Crystal record: BaZnGa (P63/mmc)

This crystal was derived from SrZnGa (P63/mmc) by replacing Sr by Ba.

How was it computed?
r2SCAN: meta-GGA DFT (our DFT code), gave the structure
HSE06: hybrid DFT (our DFT code), relaxed for itself

Computing times, on virtual CPUs of a shared AMD EPYC server
Method | k-points | One run
r2SCAN (our DFT code) | 10×10×5 | 56 s on 1 CPU
MS2 (VASP) | 10×10×5 | not given
HSEsol (our DFT code) | 8×8×4 | 92 s on 6 CPUs
HSE06 (our DFT code) | 8×8×4 | 96 s on 6 CPUs
One run is the wall time to compute the 6-atom cell from scratch, at fixed geometry with those k-points, plus any analysis of its bands, orbitals and charges, which differs between methods.

The cell's proportions changed by 30% as it relaxed. The plasma energy is the unscreened one, from the bands' slopes on the Fermi surface, which was sampled on a fine grid of its own, and not on the k-mesh. It is not the plasmon's energy, which is shifted by transitions between bands. Among metals that have been measured, Drude fits to optical data mostly come within 10% of such values for simple and noble metals. They are up to about 40% lower for transition metals and their compounds, and lower still for strongly correlated ones. The mean over directions is a root mean square, and can be far from the value in any one direction: here the values in the basal plane and along c differ by a factor of up to 2.7. The product ρλ of resistivity and mean free path follows from the Fermi surface alone, which was sampled on a fine grid of its own, and not on the k-mesh. It assumes one mean free path λ for all electrons, and gives neither ρ nor λ by itself. The smaller it is, the less resistivity a thin film's or wire's surfaces add. As a guide to real films it is rough: among metals that have been measured, fits to resistivity against thickness match it for some, and are larger for most, at times tenfold. The mean over directions is a harmonic one, and can be far from the value in any one direction: here the values in the basal plane and along c differ by a factor of up to 4.0. HSE06 tends to make a metal's bands too wide and its moments too large, so a GGA is often nearer to measurement.

Where are the atoms?
data_BaZnGa
_symmetry_space_group_name_H-M 'P63/mmc'
_symmetry_Int_Tables_number 194
_cell_length_a 4.387
_cell_length_b 4.387
_cell_length_c 10.326
_cell_angle_alpha 90
_cell_angle_beta 90
_cell_angle_gamma 120
loop_
_atom_site_label
_atom_site_fract_x
_atom_site_fract_y
_atom_site_fract_z
Zn1 0.3333 0.6667 0.25
Ga1 0.6667 0.3333 0.25
Ba1 0 0 0

What does the calculation predict?
Method | Formation energy (eV/atom) | Volume per atom (Å³) | Drude plasma energy (mean over directions), in eV | Resistivity times mean free path, ρλ (mean over directions), in 10⁻¹⁶ Ω m²
r2SCAN | −0.367 | 28.68 | 4.51 | 14.7
HSE06 | −0.307 | 29.62 | n/a | n/a

It has no band gap in r2SCAN. It has none in HSEsol or HSE06 either.

What has been measured?
A sample of this composition has been made, with a cell that fits I4/mmm (Jo et al., 2017).

What is known of its stability?
At 0 K, r2SCAN finds no imaginary vibration at the zone centre.